Relaxed structures: BaAgBi

In BaAgBi, every Ag atom was replaced by Li, Cu or Hg. Each began in the structure of BaAgBi, and the atoms and the lattice relaxed within its symmetry.

BaAgBi (P63/mmc), relaxed in PBEsol (VASP):
{"group": "P6_3/mmc", "cell": {"a": 4.92, "c": 9.138}, "sites": [["Ag", "2d", "1/3", "2/3", 0.75], ["Ba", "2a", 0, 0, 0], ["Bi", "2c", "1/3", "2/3", 0.25]]}

BaAgBi (P63/mmc), relaxed in r2SCAN (GPAW):
{"group": "P6_3/mmc", "cell": {"a": 4.984, "c": 9.383}, "sites": [["Ag", "2d", "1/3", "2/3", 0.75], ["Ba", "2a", 0, 0, 0], ["Bi", "2c", "1/3", "2/3", 0.25]]}

BaAgBi (P63/mmc), relaxed in WC (SIESTA):
{"group": "P6_3/mmc", "cell": {"a": 4.934, "c": 9.007}, "sites": [["Ag", "2d", "1/3", "2/3", 0.75], ["Ba", "2a", 0, 0, 0], ["Bi", "2c", "1/3", "2/3", 0.25]]}

BaLiBi (P63/mmc), relaxed in r2SCAN (GPAW):
{"group": "P6_3/mmc", "cell": {"a": 5.021, "c": 9.293}, "sites": [["Ba", "2a", 0, 0, 0], ["Bi", "2c", "1/3", "2/3", 0.25], ["Li", "2d", "1/3", "2/3", 0.75]]}

BaLiBi (P63/mmc), relaxed in WC (SIESTA):
{"group": "P6_3/mmc", "cell": {"a": 4.996, "c": 8.961}, "sites": [["Ba", "2a", 0, 0, 0], ["Bi", "2c", "1/3", "2/3", 0.25], ["Li", "2d", "1/3", "2/3", 0.75]]}

BaCuBi (P63/mmc), relaxed in PBEsol (VASP):
{"group": "P6_3/mmc", "cell": {"a": 4.668, "c": 9.427}, "sites": [["Ba", "2a", 0, 0, 0], ["Bi", "2c", "1/3", "2/3", 0.25], ["Cu", "2d", "1/3", "2/3", 0.75]]}

BaCuBi (P63/mmc), relaxed in WC (SIESTA):
{"group": "P6_3/mmc", "cell": {"a": 4.684, "c": 9.297}, "sites": [["Ba", "2a", 0, 0, 0], ["Bi", "2c", "1/3", "2/3", 0.25], ["Cu", "2d", "1/3", "2/3", 0.75]]}

BaHgBi (P63/mmc), unstable to distortion according to a learned potential, relaxed in PBEsol (VASP):
{"group": "P6_3/mmc", "cell": {"a": 5.287, "c": 8.334}, "sites": [["Ba", "2a", 0, 0, 0], ["Bi", "2c", "1/3", "2/3", 0.25], ["Hg", "2d", "1/3", "2/3", 0.75]]}

BaHgBi (P63/mmc), unstable to distortion according to a learned potential, relaxed in WC (SIESTA):
{"group": "P6_3/mmc", "cell": {"a": 5.295, "c": 7.765}, "sites": [["Ba", "2a", 0, 0, 0], ["Bi", "2c", "1/3", "2/3", 0.25], ["Hg", "2d", "1/3", "2/3", 0.75]]}
